Relaxed structures: Ge2Si3C3Sn2

In Ge2Si3C3Sn2, one Sn atom in 8 (3-fold site) was replaced by As, Sb or Bi. All runs used one cell of 40 atoms, in which the atoms and the lattice relaxed.

As substituting for Sn (3-fold site) in Ge2Si3C3Sn2 (R3m), 1 in 8, relaxed in PBE:
{"group": "R3m", "cell": {"a": 7.224, "c": 45.243}, "sites": [["As", "3a", 0, 0, 0.4438], ["C", "3a", 0, 0, 0.0954], ["C", "3a", 0, 0, 0.3634], ["C", "3a", 0, 0, 0.9017], ["C", "9b", 0.0124, 0.5062, 0.0957], ["C", "9b", 0.1668, 0.3336, 0.697], ["C", "9b", 0.1669, 0.3338, 0.235], ["Ge", "3a", 0, 0, 0.5026], ["Ge", "3a", 0, 0, 0.6327], ["Ge", "9b", 0.0005, 0.5002, 0.6329], ["Ge", "9b", 0.167, 0.334, 0.8372], ["Si", "3a", 0, 0, 0.3217], ["Si", "3a", 0, 0, 0.5796], ["Si", "3a", 0, 0, 0.8592], ["Si", "9b", 0.0003, 0.5001, 0.3219], ["Si", "9b", 0.0007, 0.5004, 0.58], ["Si", "9b", 0.1682, 0.3364, 0.1925], ["Sn", "3a", 0, 0, 0.0466], ["Sn", "9b", 0.0006, 0.5003, 0.0467], ["Sn", "9b", 0.1671, 0.3342, 0.7787]]}

Sb substituting for Sn (3-fold site) in Ge2Si3C3Sn2 (R3m), 1 in 8, relaxed in PBE:
{"group": "R3m", "cell": {"a": 7.281, "c": 45.111}, "sites": [["C", "3a", 0, 0, 0.0952], ["C", "3a", 0, 0, 0.3634], ["C", "3a", 0, 0, 0.9019], ["C", "9b", 0.0012, 0.5006, 0.0953], ["C", "9b", 0.0014, 0.5007, 0.9018], ["C", "9b", 0.1667, 0.3335, 0.6968], ["Ge", "3a", 0, 0, 0.5056], ["Ge", "3a", 0, 0, 0.6329], ["Ge", "9b", 0.0014, 0.5007, 0.5041], ["Ge", "9b", 0.1667, 0.3333, 0.9664], ["Sb", "3a", 0, 0, 0.4454], ["Si", "3a", 0, 0, 0.3213], ["Si", "3a", 0, 0, 0.5796], ["Si", "3a", 0, 0, 0.8593], ["Si", "9b", 0.0002, 0.5001, 0.3213], ["Si", "9b", 0.0038, 0.5019, 0.8592], ["Si", "9b", 0.1668, 0.3336, 0.9133], ["Sn", "3a", 0, 0, 0.0462], ["Sn", "9b", 0, 0.5, 0.046], ["Sn", "9b", 0.1678, 0.3356, 0.7788]]}

Bi substituting for Sn (3-fold site) in Ge2Si3C3Sn2 (R3m), 1 in 8, relaxed in PBE:
{"group": "R3m", "cell": {"a": 7.295, "c": 45.399}, "sites": [["Bi", "3a", 0, 0, 0.5507], ["C", "3a", 0, 0, 0.0984], ["C", "3a", 0, 0, 0.6363], ["C", "3a", 0, 0, 0.9059], ["C", "9b", 0.0054, 0.5027, 0.9058], ["C", "9b", 0.1674, 0.3349, 0.9707], ["C", "9b", 0.183, 0.366, 0.4307], ["Ge", "3a", 0, 0, 0.3701], ["Ge", "3a", 0, 0, 0.4825], ["Ge", "9b", 0.0006, 0.5003, 0.3668], ["Ge", "9b", 0.1688, 0.3375, 0.8306], ["Si", "3a", 0, 0, 0.1405], ["Si", "3a", 0, 0, 0.4251], ["Si", "3a", 0, 0, 0.6779], ["Si", "9b", 0.0218, 0.5109, 0.4193], ["Si", "9b", 0.1689, 0.3379, 0.0124], ["Si", "9b", 0.1771, 0.3541, 0.4729], ["Sn", "3a", 0, 0, 0.9548], ["Sn", "9b", 0.0002, 0.5001, 0.556], ["Sn", "9b", 0.0006, 0.5003, 0.9541]]}
